Relaxed structures: Ba2ZrTiO6

In Ba2ZrTiO6, one Ti atom in 4 was replaced by V, In or Sb. All runs used one cell of 40 atoms, in which the atoms and the lattice relaxed.

Ba2ZrTiO6 (Fm-3m), relaxed in r2SCAN (our DFT code):
{"group": "Fm-3m", "cell": {"a": 8.191}, "sites": [["Ba", "8c", 0.25, 0.25, 0.25], ["O", "24e", 0, 0, 0.2427], ["Ti", "4a", 0, 0, 0], ["Zr", "4b", 0, 0, 0.5]]}

Ba2ZrTiO6 (Fm-3m), relaxed in BEEF-vdW (VASP):
{"group": "Fm-3m", "cell": {"a": 8.266}, "sites": [["Ba", "8c", 0.25, 0.25, 0.25], ["O", "24e", 0, 0, 0.2431], ["Ti", "4a", 0, 0, 0], ["Zr", "4b", 0, 0, 0.5]]}

Ba2ZrTiO6 (Fm-3m), relaxed in r2SCAN+rVV10 (our DFT code):
{"group": "Fm-3m", "cell": {"a": 8.167}, "sites": [["Ba", "8c", 0.25, 0.25, 0.25], ["O", "24e", 0, 0, 0.2426], ["Ti", "4a", 0, 0, 0], ["Zr", "4b", 0, 0, 0.5]]}

V substituting for Ti in Ba2ZrTiO6 (Fm-3m), 1 in 4, spin-polarized, relaxed in r2SCAN (our DFT code):
{"group": "Pm-3m", "cell": {"a": 8.176}, "sites": [["Ba", "8g", 0.2506, 0.2506, 0.2506], ["O", "6e", 0, 0, 0.2575], ["O", "6f", 0.2597, 0.5, 0.5], ["O", "12h", 0, 0.2429, 0.5], ["Ti", "3d", 0, 0, 0.5], ["V", "1b", 0.5, 0.5, 0.5], ["Zr", "1a", 0, 0, 0], ["Zr", "3c", 0, 0.5, 0.5]]}

V substituting for Ti in Ba2ZrTiO6 (Fm-3m), 1 in 4, spin-polarized, relaxed in PBEsol (our DFT code):
{"group": "Pm-3m", "cell": {"a": 8.126}, "sites": [["Ba", "8g", 0.2505, 0.2505, 0.2505], ["O", "6e", 0, 0, 0.2574], ["O", "6f", 0.2601, 0.5, 0.5], ["O", "12h", 0, 0.243, 0.5], ["Ti", "3d", 0, 0, 0.5], ["V", "1b", 0.5, 0.5, 0.5], ["Zr", "1a", 0, 0, 0], ["Zr", "3c", 0, 0.5, 0.5]]}

V substituting for Ti in Ba2ZrTiO6 (Fm-3m), 1 in 4, spin-polarized, relaxed in BEEF-vdW (VASP):
{"group": "Pm-3m", "cell": {"a": 8.252}, "sites": [["Ba", "8g", 0.2505, 0.2505, 0.2505], ["O", "6e", 0, 0, 0.257], ["O", "6f", 0.2592, 0.5, 0.5], ["O", "12h", 0, 0.2434, 0.5], ["Ti", "3d", 0, 0, 0.5], ["V", "1b", 0.5, 0.5, 0.5], ["Zr", "1a", 0, 0, 0], ["Zr", "3c", 0, 0.5, 0.5]]}

V substituting for Ti in Ba2ZrTiO6 (Fm-3m), 1 in 4, spin-polarized, relaxed in r2SCAN+rVV10 (our DFT code):
{"group": "Pm-3m", "cell": {"a": 8.152}, "sites": [["Ba", "8g", 0.2505, 0.2505, 0.2505], ["O", "6e", 0, 0, 0.2575], ["O", "6f", 0.2598, 0.5, 0.5], ["O", "12h", 0, 0.2429, 0.5], ["Ti", "3d", 0, 0, 0.5], ["V", "1b", 0.5, 0.5, 0.5], ["Zr", "1a", 0, 0, 0], ["Zr", "3c", 0, 0.5, 0.5]]}

In substituting for Ti in Ba2ZrTiO6 (Fm-3m), 1 in 4, spin-polarized, relaxed in r2SCAN (our DFT code):
{"group": "Pm-3m", "cell": {"a": 8.261}, "sites": [["Ba", "8g", 0.2498, 0.2498, 0.2498], ["In", "1b", 0.5, 0.5, 0.5], ["O", "6e", 0, 0, 0.2565], ["O", "6f", 0.2438, 0.5, 0.5], ["O", "12h", 0, 0.2404, 0.5], ["Ti", "3d", 0, 0, 0.5], ["Zr", "1a", 0, 0, 0], ["Zr", "3c", 0, 0.5, 0.5]]}

In substituting for Ti in Ba2ZrTiO6 (Fm-3m), 1 in 4, spin-polarized, relaxed in PBEsol (our DFT code):
{"group": "Pm-3m", "cell": {"a": 8.212}, "sites": [["Ba", "8g", 0.2496, 0.2496, 0.2496], ["In", "1b", 0.5, 0.5, 0.5], ["O", "6e", 0, 0, 0.2564], ["O", "6f", 0.2439, 0.5, 0.5], ["O", "12h", 0, 0.2407, 0.5], ["Ti", "3d", 0, 0, 0.5], ["Zr", "1a", 0, 0, 0], ["Zr", "3c", 0, 0.5, 0.5]]}

In substituting for Ti in Ba2ZrTiO6 (Fm-3m), 1 in 4, spin-polarized, relaxed in BEEF-vdW (VASP):
{"group": "Pm-3m", "cell": {"a": 8.342}, "sites": [["Ba", "8g", 0.2497, 0.2497, 0.2497], ["In", "1b", 0.5, 0.5, 0.5], ["O", "6e", 0, 0, 0.2559], ["O", "6f", 0.2428, 0.5, 0.5], ["O", "12h", 0, 0.2407, 0.5], ["Ti", "3d", 0, 0, 0.5], ["Zr", "1a", 0, 0, 0], ["Zr", "3c", 0, 0.5, 0.5]]}

In substituting for Ti in Ba2ZrTiO6 (Fm-3m), 1 in 4, spin-polarized, relaxed in r2SCAN+rVV10 (our DFT code) (doubtful):
{"group": "Pm-3m", "cell": {"a": 8.231}, "sites": [["Ba", "8g", 0.2497, 0.2497, 0.2497], ["In", "1b", 0.5, 0.5, 0.5], ["O", "6e", 0, 0, 0.2565], ["O", "6f", 0.2445, 0.5, 0.5], ["O", "12h", 0, 0.2407, 0.5], ["Ti", "3d", 0, 0, 0.5], ["Zr", "1a", 0, 0, 0], ["Zr", "3c", 0, 0.5, 0.5]]}

Sb substituting for Ti in Ba2ZrTiO6 (Fm-3m), 1 in 4, spin-polarized, relaxed in r2SCAN (our DFT code):
{"group": "Pm-3m", "cell": {"a": 8.219}, "sites": [["Ba", "8g", 0.245, 0.245, 0.245], ["O", "6e", 0, 0, 0.2564], ["O", "6f", 0.2582, 0.5, 0.5], ["O", "12h", 0, 0.2444, 0.5], ["Sb", "1b", 0.5, 0.5, 0.5], ["Ti", "3d", 0, 0, 0.5], ["Zr", "1a", 0, 0, 0], ["Zr", "3c", 0, 0.5, 0.5]]}

Sb substituting for Ti in Ba2ZrTiO6 (Fm-3m), 1 in 4, spin-polarized, relaxed in PBEsol (our DFT code):
{"group": "Pm-3m", "cell": {"a": 8.173}, "sites": [["Ba", "8g", 0.2447, 0.2447, 0.2447], ["O", "6e", 0, 0, 0.2564], ["O", "6f", 0.2567, 0.5, 0.5], ["O", "12h", 0, 0.2441, 0.5], ["Sb", "1b", 0.5, 0.5, 0.5], ["Ti", "3d", 0, 0, 0.5], ["Zr", "1a", 0, 0, 0], ["Zr", "3c", 0, 0.5, 0.5]]}

Sb substituting for Ti in Ba2ZrTiO6 (Fm-3m), 1 in 4, spin-polarized, relaxed in BEEF-vdW (VASP):
{"group": "Pm-3m", "cell": {"a": 8.299}, "sites": [["Ba", "8g", 0.2451, 0.2451, 0.2451], ["O", "6e", 0, 0, 0.2558], ["O", "6f", 0.2567, 0.5, 0.5], ["O", "12h", 0, 0.2447, 0.5], ["Sb", "1b", 0.5, 0.5, 0.5], ["Ti", "3d", 0, 0, 0.5], ["Zr", "1a", 0, 0, 0], ["Zr", "3c", 0, 0.5, 0.5]]}

Sb substituting for Ti in Ba2ZrTiO6 (Fm-3m), 1 in 4, spin-polarized, relaxed in r2SCAN+rVV10 (our DFT code):
{"group": "Pm-3m", "cell": {"a": 8.195}, "sites": [["Ba", "8g", 0.2451, 0.2451, 0.2451], ["O", "6e", 0, 0, 0.2564], ["O", "6f", 0.2581, 0.5, 0.5], ["O", "12h", 0, 0.2443, 0.5], ["Sb", "1b", 0.5, 0.5, 0.5], ["Ti", "3d", 0, 0, 0.5], ["Zr", "1a", 0, 0, 0], ["Zr", "3c", 0, 0.5, 0.5]]}
